Computed properties of BaSrV4Mo2O16 (C2/m)

This crystal was modelled from BaV2MoO8 (P-3m1) by replacing 50% of the Ba by Sr in an ordered pattern.

PBEsol: plane-wave DFT (VASP), gave the structure
HSE06: hybrid DFT (VASP), at the PBEsol geometry
SevenNet-0: machine-learned potential, relaxed for itself

Computing times, on virtual CPUs of a shared Intel Xeon server
Method | k-points | One run
PBEsol (VASP) | 4×4×4 | not given
r2SCAN (VASP) | 4×4×4 | not given
HSE06 (VASP) | 2×2×2 | not given
SevenNet-0 | n/a | under 1 s on 1 CPU
PBEsol+DMFT (w2dynamics) | 6×6×6 | 29 min on 16 CPUs
One run is the wall time to compute the 24-atom cell from scratch, at fixed geometry with those k-points, plus any analysis of its bands, orbitals and charges, which differs between methods. DMFT's k-points and times are for primitive cells, which can have fewer atoms, and one run covers its bands and all the iterations of its loop.

A machine-learned potential finds that this structure, once disturbed, distorts and gains at least 7 meV per atom. The spins were started parallel, and another order may lie lower.

Monoclinic, C2/m (No. 12), with a = 16.732 Å, b = 5.538 Å, c = 9.597 Å, β = 124.7°
O 4i (0.0048, 0, 0.658), 4i (0.5008, 0, 0.188), 8j (0.3299, 0.243, 0.249), 8j (0.1547, 0.240, 0.235), 4i (0.8442, 0, 0.003), 4i (0.3276, 0, 0.491)
V 4i (0.1247, 0, 0.789), 4i (0.6207, 0, 0.292)
Mo 4i (0.2443, 0, 0.244)
Sr 2a (0, 0, 0)
Ba 2d (0, 1/2, 1/2)

Sr has 6 O at 2.63 Å.

Property | Method and value
Band gap (eV) | PBEsol gives 0.00, HSE06 gives 0.53
Formation energy (eV/atom) | PBEsol gives −2.492
Spin moment per atom (μB) | PBEsol gives 0.15, HSE06 gives 0.17
Volume per atom (Å³) | PBEsol gives 15.22, SevenNet-0 gives 16.53
Bulk modulus (GPa) | SevenNet-0 gives 51

It has no band gap in PBEsol. Dynamical mean-field theory (PBEsol+DMFT in w2dynamics; U = 3.7 eV and J = 0.53 eV on Mo d; U = 5.8 eV and J = 0.64 eV on V d; a static U of 8 eV on O p) describes the paramagnet at 600 K. Such results depend on U and J, and some true Mott insulators stay metals. The paramagnet is a bad metal, in which d electrons of Mo scatter too strongly to form quasiparticles, so it has no mass enhancement. It has unscreened d moments of up to 1.3 μB.

At 0 K, SevenNet-0 finds it unstable, with imaginary vibration at the zone centre (down to 52i cm⁻¹).